Relaxed structures: Na2Li2ZrO4

In Na2Li2ZrO4, a fraction x of the O atoms was replaced by S. Every composition used one cell of 9 atoms with 4 of these sites, and the atoms and the lattice relaxed.

Na2Li2ZrO4 (C2/m), relaxed in HSE06 (VASP):
{"group": "C2/m", "cell": {"a": 11.009, "b": 3.223, "c": 7.761, "beta": 127.82}, "sites": [["Li", "4i", 0.1581, 0.5, 0.3841], ["Na", "4i", 0.1751, 0, 0.7819], ["O", "4i", 0.0611, 0.5, 0.8849], ["O", "4i", 0.2146, 0, 0.3031], ["Zr", "2a", 0, 0, 0]]}

Na2Li2ZrO4 (C2/m), relaxed in PBEsol (VASP):
{"group": "C2/m", "cell": {"a": 10.971, "b": 3.219, "c": 7.762, "beta": 127.72}, "sites": [["Li", "4i", 0.1562, 0.5, 0.383], ["Na", "4i", 0.1748, 0, 0.7817], ["O", "4i", 0.0621, 0.5, 0.8853], ["O", "4i", 0.215, 0, 0.3036], ["Zr", "2a", 0, 0, 0]]}

Na2Li2ZrSO3 (Cm), relaxed in PBEsol (VASP):
{"group": "Cm", "cell": {"a": 11.227, "b": 3.314, "c": 8.062, "beta": 126.84}, "sites": [["Li", "2a", 0.2253, 0.5, 0.3834], ["Li", "2a", 0.3226, 0, 0.6587], ["Na", "2a", 0.1038, 0.5, 0.7085], ["Na", "2a", 0.3401, 0, 0.1823], ["O", "2a", 0.1521, 0.5, 0.0899], ["O", "2a", 0.3562, 0, 0.9165], ["O", "2a", 0.4254, 0.5, 0.693], ["S", "2a", 0.0757, 0, 0.3766], ["Zr", "2a", 0.4988, 0.5, 0.991]]}

Na2Li2ZrSO3 (Cm), relaxed in r2SCAN (VASP):
{"group": "Cm", "cell": {"a": 11.184, "b": 3.327, "c": 8.068, "beta": 126.72}, "sites": [["Li", "2a", 0.2256, 0.5, 0.3851], ["Li", "2a", 0.3227, 0, 0.6587], ["Na", "2a", 0.1036, 0.5, 0.7084], ["Na", "2a", 0.3396, 0, 0.1806], ["O", "2a", 0.1532, 0.5, 0.0905], ["O", "2a", 0.355, 0, 0.9153], ["O", "2a", 0.4259, 0.5, 0.6933], ["S", "2a", 0.0755, 0, 0.3772], ["Zr", "2a", 0.4988, 0.5, 0.9908]]}

Na2Li2ZrS2O2 (C2/m), unstable to distortion according to a learned potential, relaxed in PBEsol (VASP):
{"group": "C2/m", "cell": {"a": 11.892, "b": 3.387, "c": 8.13, "beta": 125.67}, "sites": [["Li", "4i", 0.1961, 0.5, 0.3493], ["Na", "4i", 0.1456, 0.5, 0.765], ["O", "4i", 0.1364, 0.5, 0.076], ["S", "4i", 0.0723, 0, 0.3639], ["Zr", "2a", 0, 0, 0]]}

Na2Li2ZrS2O2 (C2/m), unstable to distortion according to a learned potential, relaxed in r2SCAN (VASP):
{"group": "C2/m", "cell": {"a": 11.841, "b": 3.408, "c": 8.249, "beta": 126.08}, "sites": [["Li", "4i", 0.1974, 0.5, 0.351], ["Na", "4i", 0.147, 0.5, 0.7692], ["O", "4i", 0.1392, 0.5, 0.0805], ["S", "4i", 0.0705, 0, 0.3588], ["Zr", "2a", 0, 0, 0]]}

Na2Li2ZrS3O (Cm), relaxed in PBEsol (VASP):
{"group": "Cm", "cell": {"a": 13.04, "b": 3.605, "c": 7.897, "beta": 121.92}, "sites": [["Li", "2a", 0.1935, 0.5, 0.3742], ["Li", "2a", 0.3097, 0, 0.6903], ["Na", "2a", 0.0693, 0.5, 0.6562], ["Na", "2a", 0.3619, 0, 0.22], ["O", "2a", 0.415, 0, 0.9778], ["S", "2a", 0.0813, 0, 0.3882], ["S", "2a", 0.1668, 0.5, 0.0561], ["S", "2a", 0.3991, 0.5, 0.6295], ["Zr", "2a", 0.0033, 0, 0.0077]]}

Na2Li2ZrS3O (Cm), relaxed in r2SCAN (VASP):
{"group": "Cm", "cell": {"a": 13.042, "b": 3.629, "c": 7.923, "beta": 121.79}, "sites": [["Li", "2a", 0.194, 0.5, 0.3748], ["Li", "2a", 0.3093, 0, 0.691], ["Na", "2a", 0.0671, 0.5, 0.6536], ["Na", "2a", 0.3628, 0, 0.2185], ["O", "2a", 0.415, 0, 0.9779], ["S", "2a", 0.0817, 0, 0.3891], ["S", "2a", 0.1681, 0.5, 0.0563], ["S", "2a", 0.3985, 0.5, 0.6308], ["Zr", "2a", 0.0035, 0, 0.008]]}

Na2Li2ZrS4 (C2/m), relaxed in PBEsol (VASP):
{"group": "C2/m", "cell": {"a": 13.186, "b": 3.81, "c": 9.636, "beta": 130.14}, "sites": [["Li", "4i", 0.1611, 0.5, 0.3716], ["Na", "4i", 0.1685, 0, 0.7842], ["S", "4i", 0.0668, 0.5, 0.8894], ["S", "4i", 0.2332, 0, 0.3084], ["Zr", "2a", 0, 0, 0]]}

Na2Li2ZrS4 (C2/m), relaxed in r2SCAN (VASP):
{"group": "C2/m", "cell": {"a": 13.215, "b": 3.838, "c": 9.683, "beta": 130.1}, "sites": [["Li", "4i", 0.162, 0.5, 0.3729], ["Na", "4i", 0.1698, 0, 0.785], ["S", "4i", 0.0668, 0.5, 0.8884], ["S", "4i", 0.2336, 0, 0.3088], ["Zr", "2a", 0, 0, 0]]}
